Relaxed structures: PtPd4Ni4

In PtPd4Ni4, one Ni atom in 12 was replaced by Fe, Co or Au. All runs used one cell of 27 atoms, in which the atoms and the lattice relaxed.

Fe substituting for Ni in PtPd4Ni4 (I4/mmm), 1 in 12, spin-polarized, relaxed in r2SCAN:
{"group": "Fmm2", "cell": {"a": 10.985, "b": 11.439, "c": 11.432}, "sites": [["Fe", "4a", 0, 0, 0.3322], ["Ni", "4a", 0, 0, 0.6675], ["Ni", "8c", 0, 0.1668, 0.4997], ["Ni", "8d", 0.1661, 0, 0.8346], ["Ni", "8d", 0.1667, 0, 0.1681], ["Ni", "16e", 0.1671, 0.1665, 0.0001], ["Pd", "8c", 0, 0.162, 0.163], ["Pd", "8c", 0, 0.1629, 0.8373], ["Pd", "16e", 0.1665, 0.163, 0.3366], ["Pd", "16e", 0.1668, 0.1629, 0.6624], ["Pt", "4a", 0, 0, 0.9992], ["Pt", "8d", 0.1646, 0, 0.4997]]}

Fe substituting for Ni in PtPd4Ni4 (I4/mmm), 1 in 12, spin-polarized, relaxed in PBEsol:
{"group": "Fmm2", "cell": {"a": 10.975, "b": 11.301, "c": 11.297}, "sites": [["Fe", "4a", 0, 0, 0.3335], ["Ni", "4a", 0, 0, 0.6661], ["Ni", "8c", 0, 0.1653, 0.4994], ["Ni", "8d", 0.1659, 0, 0.1672], ["Ni", "8d", 0.1666, 0, 0.8343], ["Ni", "16e", 0.1666, 0.1658, 0], ["Pd", "8c", 0, 0.1632, 0.1635], ["Pd", "8c", 0, 0.1632, 0.8367], ["Pd", "16e", 0.1666, 0.1633, 0.3365], ["Pd", "16e", 0.1667, 0.1633, 0.6631], ["Pt", "4a", 0, 0, 0.0002], ["Pt", "8d", 0.166, 0, 0.4998]]}

Fe substituting for Ni in PtPd4Ni4 (I4/mmm), 1 in 12, spin-polarized, relaxed in r2SCAN+rVV10:
{"group": "Fmm2", "cell": {"a": 10.938, "b": 11.387, "c": 11.383}, "sites": [["Fe", "4a", 0, 0, 0.3323], ["Ni", "4a", 0, 0, 0.6676], ["Ni", "8c", 0, 0.1669, 0.4997], ["Ni", "8d", 0.1662, 0, 0.8343], ["Ni", "8d", 0.1666, 0, 0.168], ["Ni", "16e", 0.1669, 0.1666, 0.0001], ["Pd", "8c", 0, 0.1623, 0.1631], ["Pd", "8c", 0, 0.1629, 0.8371], ["Pd", "16e", 0.1665, 0.1631, 0.3366], ["Pd", "16e", 0.1668, 0.1629, 0.6625], ["Pt", "4a", 0, 0, 0.9994], ["Pt", "8d", 0.1649, 0, 0.4997]]}

Co substituting for Ni in PtPd4Ni4 (I4/mmm), 1 in 12, spin-polarized, relaxed in r2SCAN:
{"group": "Fmm2", "cell": {"a": 10.957, "b": 11.469, "c": 11.42}, "sites": [["Co", "4a", 0, 0, 0.3297], ["Ni", "4a", 0, 0, 0.6669], ["Ni", "8c", 0, 0.1655, 0.499], ["Ni", "8d", 0.1654, 0, 0.8341], ["Ni", "8d", 0.168, 0, 0.1673], ["Ni", "16e", 0.1669, 0.1672, 0.0003], ["Pd", "8c", 0, 0.1617, 0.1636], ["Pd", "8c", 0, 0.1636, 0.8382], ["Pd", "16e", 0.1665, 0.1634, 0.6624], ["Pd", "16e", 0.1666, 0.1624, 0.3369], ["Pt", "4a", 0, 0, 0.9989], ["Pt", "8d", 0.1667, 0, 0.5008]]}

Co substituting for Ni in PtPd4Ni4 (I4/mmm), 1 in 12, spin-polarized, relaxed in PBEsol:
{"group": "Fmm2", "cell": {"a": 10.967, "b": 11.294, "c": 11.286}, "sites": [["Co", "4a", 0, 0, 0.3348], ["Ni", "4a", 0, 0, 0.666], ["Ni", "8c", 0, 0.1652, 0.4992], ["Ni", "8d", 0.1662, 0, 0.167], ["Ni", "8d", 0.1663, 0, 0.834], ["Ni", "16e", 0.1665, 0.1657, 0], ["Pd", "8c", 0, 0.1628, 0.1637], ["Pd", "8c", 0, 0.1634, 0.8367], ["Pd", "16e", 0.1666, 0.1633, 0.6631], ["Pd", "16e", 0.1667, 0.1631, 0.3365], ["Pt", "4a", 0, 0, 0.9999], ["Pt", "8d", 0.1663, 0, 0.4997]]}

Co substituting for Ni in PtPd4Ni4 (I4/mmm), 1 in 12, spin-polarized, relaxed in r2SCAN+rVV10:
{"group": "Fmm2", "cell": {"a": 10.913, "b": 11.413, "c": 11.368}, "sites": [["Co", "4a", 0, 0, 0.3302], ["Ni", "4a", 0, 0, 0.6671], ["Ni", "8c", 0, 0.1656, 0.4991], ["Ni", "8d", 0.1657, 0, 0.8339], ["Ni", "8d", 0.1677, 0, 0.1674], ["Ni", "16e", 0.1668, 0.1671, 0.0003], ["Pd", "8c", 0, 0.162, 0.1636], ["Pd", "8c", 0, 0.1634, 0.8379], ["Pd", "16e", 0.1665, 0.1634, 0.6625], ["Pd", "16e", 0.1666, 0.1626, 0.3369], ["Pt", "4a", 0, 0, 0.9992], ["Pt", "8d", 0.1665, 0, 0.5006]]}

Au substituting for Ni in PtPd4Ni4 (I4/mmm), 1 in 12, spin-polarized, relaxed in r2SCAN:
{"group": "Fmm2", "cell": {"a": 11.14, "b": 11.531, "c": 11.425}, "sites": [["Au", "4a", 0, 0, 0.3327], ["Ni", "4a", 0, 0, 0.6664], ["Ni", "8c", 0, 0.1684, 0.5032], ["Ni", "8d", 0.1656, 0, 0.8327], ["Ni", "8d", 0.1664, 0, 0.1651], ["Ni", "16e", 0.1656, 0.1667, 0.9995], ["Pd", "8c", 0, 0.1621, 0.836], ["Pd", "8c", 0, 0.1685, 0.1588], ["Pd", "16e", 0.167, 0.1624, 0.663], ["Pd", "16e", 0.1695, 0.1663, 0.3387], ["Pt", "4a", 0, 0, 0.0005], ["Pt", "8d", 0.1789, 0, 0.5019]]}

Au substituting for Ni in PtPd4Ni4 (I4/mmm), 1 in 12, spin-polarized, relaxed in PBEsol:
{"group": "Fmm2", "cell": {"a": 11.078, "b": 11.383, "c": 11.294}, "sites": [["Au", "4a", 0, 0, 0.3303], ["Ni", "4a", 0, 0, 0.6643], ["Ni", "8c", 0, 0.1654, 0.502], ["Ni", "8d", 0.1659, 0, 0.8337], ["Ni", "8d", 0.1673, 0, 0.1635], ["Ni", "16e", 0.1657, 0.1661, 0.0005], ["Pd", "8c", 0, 0.1628, 0.8368], ["Pd", "8c", 0, 0.1686, 0.1598], ["Pd", "16e", 0.1673, 0.1629, 0.6636], ["Pd", "16e", 0.1694, 0.1665, 0.3382], ["Pt", "4a", 0, 0, 0.0005], ["Pt", "8d", 0.1732, 0, 0.5021]]}

Au substituting for Ni in PtPd4Ni4 (I4/mmm), 1 in 12, spin-polarized, relaxed in r2SCAN+rVV10:
{"group": "Fmm2", "cell": {"a": 11.085, "b": 11.479, "c": 11.376}, "sites": [["Au", "4a", 0, 0, 0.3325], ["Ni", "4a", 0, 0, 0.6662], ["Ni", "8c", 0, 0.1681, 0.503], ["Ni", "8d", 0.1657, 0, 0.8325], ["Ni", "8d", 0.1665, 0, 0.1652], ["Ni", "16e", 0.1656, 0.1669, 0.9997], ["Pd", "8c", 0, 0.1623, 0.8361], ["Pd", "8c", 0, 0.1685, 0.1591], ["Pd", "16e", 0.167, 0.1625, 0.6631], ["Pd", "16e", 0.1695, 0.1663, 0.3386], ["Pt", "4a", 0, 0, 0.0005], ["Pt", "8d", 0.1786, 0, 0.5019]]}
